Relaxed structures: Zr4Al3C6

A uniaxial stress strained Zr4Al3C6 along [11-20]. Positive strain is tensile. Indices refer to the conventional cell of the ordered crystal (P63/mmc). The atoms and the rest of the lattice relaxed, so that the only stress is the imposed one.

Zr4Al3C6 (P63/mmc), -1% uniaxial strain along [11-20], relaxed in r2SCAN (VASP):
{"group": "Cmcm", "cell": {"a": 3.315, "b": 5.812, "c": 33.103}, "sites": [["Al", "4c", 0, 0.3345, 0.25], ["Al", "8f", 0, 0.3334, 0.6894], ["C", "4a", 0, 0, 0], ["C", "4c", 0, 0.3339, 0.75], ["C", "8f", 0, 0.3334, 0.5832], ["C", "8f", 0, 0.334, 0.1685], ["Zr", "8f", 0, 0.0011, 0.6207], ["Zr", "8f", 0, 0.333, 0.0402]]}

Zr4Al3C6 (P63/mmc), -1% uniaxial strain along [11-20], relaxed in PBEsol (VASP):
{"group": "Cmcm", "cell": {"a": 3.299, "b": 5.785, "c": 32.894}, "sites": [["Al", "4c", 0, 0.334, 0.25], ["Al", "8f", 0, 0.3341, 0.6887], ["C", "4a", 0, 0, 0], ["C", "4c", 0, 0.3345, 0.75], ["C", "8f", 0, 0.3335, 0.1675], ["C", "8f", 0, 0.3337, 0.5827], ["Zr", "8f", 0, 0.0014, 0.6203], ["Zr", "8f", 0, 0.3329, 0.0401]]}

Zr4Al3C6 (P63/mmc), +1% uniaxial strain along [11-20], relaxed in r2SCAN (VASP):
{"group": "Cmcm", "cell": {"a": 3.382, "b": 5.786, "c": 32.977}, "sites": [["Al", "4c", 0, 0.3321, 0.75], ["Al", "8f", 0, 0.3334, 0.1893], ["C", "4a", 0, 0, 0], ["C", "4c", 0, 0.3328, 0.25], ["C", "8f", 0, 0.3325, 0.6686], ["C", "8f", 0, 0.3333, 0.0833], ["Zr", "8f", 0, 0.001, 0.6207], ["Zr", "8f", 0, 0.3336, 0.5401]]}

Zr4Al3C6 (P63/mmc), +1% uniaxial strain along [11-20], relaxed in PBEsol (VASP):
{"group": "Cmcm", "cell": {"a": 3.366, "b": 5.759, "c": 32.758}, "sites": [["Al", "4c", 0, 0.3325, 0.75], ["Al", "8f", 0, 0.3328, 0.1887], ["C", "4a", 0, 0, 0], ["C", "4c", 0, 0.3324, 0.25], ["C", "8f", 0, 0.333, 0.6676], ["C", "8f", 0, 0.3331, 0.0827], ["Zr", "8f", 0, 0.0012, 0.6203], ["Zr", "8f", 0, 0.3337, 0.5401]]}

Zr4Al3C6 (P63/mmc), +2% uniaxial strain along [11-20], relaxed in r2SCAN (VASP):
{"group": "Cmcm", "cell": {"a": 3.415, "b": 5.774, "c": 32.916}, "sites": [["Al", "4c", 0, 0.3309, 0.75], ["Al", "8f", 0, 0.3335, 0.1893], ["C", "4a", 0, 0, 0], ["C", "4c", 0, 0.3323, 0.25], ["C", "8f", 0, 0.3317, 0.6686], ["C", "8f", 0, 0.3333, 0.0833], ["Zr", "8f", 0, 0.0019, 0.6207], ["Zr", "8f", 0, 0.3339, 0.5401]]}

Zr4Al3C6 (P63/mmc), +2% uniaxial strain along [11-20], relaxed in PBEsol (VASP):
{"group": "Cmcm", "cell": {"a": 3.399, "b": 5.746, "c": 32.692}, "sites": [["Al", "4c", 0, 0.3316, 0.75], ["Al", "8f", 0, 0.3324, 0.1886], ["C", "4a", 0, 0, 0], ["C", "4c", 0, 0.3314, 0.25], ["C", "8f", 0, 0.3326, 0.6676], ["C", "8f", 0, 0.3329, 0.0827], ["Zr", "8f", 0, 0.0024, 0.6203], ["Zr", "8f", 0, 0.3341, 0.5401]]}

Zr4Al3C6 (P63/mmc), +2% uniaxial strain along [11-20], other dimensions held, relaxed in r2SCAN (VASP):
{"group": "Cmcm", "cell": {"a": 3.415, "b": 5.799, "c": 33.04}, "sites": [["Al", "4c", 0, 0.3311, 0.75], ["Al", "8f", 0, 0.3338, 0.1893], ["C", "4a", 0, 0, 0], ["C", "4c", 0, 0.3328, 0.25], ["C", "8f", 0, 0.3318, 0.6685], ["C", "8f", 0, 0.3334, 0.0833], ["Zr", "8f", 0, 0.0014, 0.6206], ["Zr", "8f", 0, 0.3337, 0.5401]]}

Zr4Al3C6 (P63/mmc), +2% uniaxial strain along [11-20], other dimensions held, relaxed in PBEsol (VASP):
{"group": "Cmcm", "cell": {"a": 3.399, "b": 5.772, "c": 32.826}, "sites": [["Al", "4c", 0, 0.3316, 0.75], ["Al", "8f", 0, 0.3329, 0.1886], ["C", "4a", 0, 0, 0], ["C", "4c", 0, 0.3321, 0.25], ["C", "8f", 0, 0.3325, 0.6675], ["C", "8f", 0, 0.3331, 0.0827], ["Zr", "8f", 0, 0.0018, 0.6202], ["Zr", "8f", 0, 0.3339, 0.54]]}
